Relaxed structures: Ba3ZrTi2O9

Hydrostatic pressure was applied to Ba3ZrTi2O9. The atoms and the lattice relaxed at each pressure.

Ba3ZrTi2O9 (Amm2), at 3 GPa, relaxed in r2SCAN (VASP):
{"group": "Amm2", "cell": {"a": 4.066, "b": 5.709, "c": 17.123}, "sites": [["Ba", "2a", 0, 0, 0.0024], ["Ba", "2a", 0, 0, 0.332], ["Ba", "2a", 0, 0, 0.6615], ["O", "2a", 0, 0, 0.1633], ["O", "2a", 0, 0, 0.5007], ["O", "2a", 0, 0, 0.832], ["O", "4e", 0.5, 0.2403, 0.2451], ["O", "4e", 0.5, 0.2403, 0.4189], ["O", "4e", 0.5, 0.25, 0.082], ["Ti", "2b", 0.5, 0, 0.1639], ["Ti", "2b", 0.5, 0, 0.5], ["Zr", "2b", 0.5, 0, 0.832]]}

Ba3ZrTi2O9 (Amm2), at 3 GPa, relaxed in PBEsol (VASP):
{"group": "Amm2", "cell": {"a": 4.042, "b": 5.673, "c": 17.017}, "sites": [["Ba", "2a", 0, 0, 0.0025], ["Ba", "2a", 0, 0, 0.332], ["Ba", "2a", 0, 0, 0.6615], ["O", "2a", 0, 0, 0.1631], ["O", "2a", 0, 0, 0.5009], ["O", "2a", 0, 0, 0.8319], ["O", "4e", 0.5, 0.2403, 0.2451], ["O", "4e", 0.5, 0.2403, 0.4189], ["O", "4e", 0.5, 0.25, 0.582], ["Ti", "2b", 0.5, 0, 0.1638], ["Ti", "2b", 0.5, 0, 0.5002], ["Zr", "2b", 0.5, 0, 0.832]]}

Ba3ZrTi2O9 (started in Amm2), at 6 GPa, relaxed in r2SCAN (VASP):
{"group": "Cmmm", "cell": {"a": 5.679, "b": 17.035, "c": 4.045}, "sites": [["Ba", "2b", 0, 0.5, 0], ["Ba", "4i", 0, 0.1702, 0], ["O", "2a", 0, 0, 0], ["O", "4f", 0.25, 0.25, 0.5], ["O", "4i", 0, 0.3313, 0], ["O", "8q", 0.2404, 0.4131, 0.5], ["Ti", "4j", 0, 0.3318, 0.5], ["Zr", "2d", 0, 0, 0.5]]}

Ba3ZrTi2O9 (started in Amm2), at 6 GPa, relaxed in PBEsol (VASP):
{"group": "Cmmm", "cell": {"a": 5.644, "b": 16.93, "c": 4.02}, "sites": [["Ba", "2b", 0, 0.5, 0], ["Ba", "4i", 0, 0.1702, 0], ["O", "2a", 0, 0, 0], ["O", "4f", 0.25, 0.25, 0.5], ["O", "4i", 0, 0.3311, 0], ["O", "8q", 0.2403, 0.4131, 0.5], ["Ti", "4j", 0, 0.3317, 0.5], ["Zr", "2d", 0, 0, 0.5]]}

Ba3ZrTi2O9 (started in Amm2), at 12 GPa, relaxed in r2SCAN (VASP):
{"group": "Cmmm", "cell": {"a": 5.626, "b": 16.876, "c": 4.006}, "sites": [["Ba", "2b", 0, 0.5, 0], ["Ba", "4i", 0, 0.1699, 0], ["O", "2a", 0, 0, 0], ["O", "4f", 0.25, 0.25, 0.5], ["O", "4i", 0, 0.3313, 0], ["O", "8q", 0.2404, 0.413, 0.5], ["Ti", "4j", 0, 0.3316, 0.5], ["Zr", "2d", 0, 0, 0.5]]}

Ba3ZrTi2O9 (started in Amm2), at 12 GPa, relaxed in PBEsol (VASP):
{"group": "Cmmm", "cell": {"a": 5.591, "b": 16.772, "c": 3.982}, "sites": [["Ba", "2b", 0, 0.5, 0], ["Ba", "4i", 0, 0.1699, 0], ["O", "2a", 0, 0, 0], ["O", "4f", 0.25, 0.25, 0.5], ["O", "4i", 0, 0.3311, 0], ["O", "8q", 0.2403, 0.413, 0.5], ["Ti", "4j", 0, 0.3314, 0.5], ["Zr", "2d", 0, 0, 0.5]]}
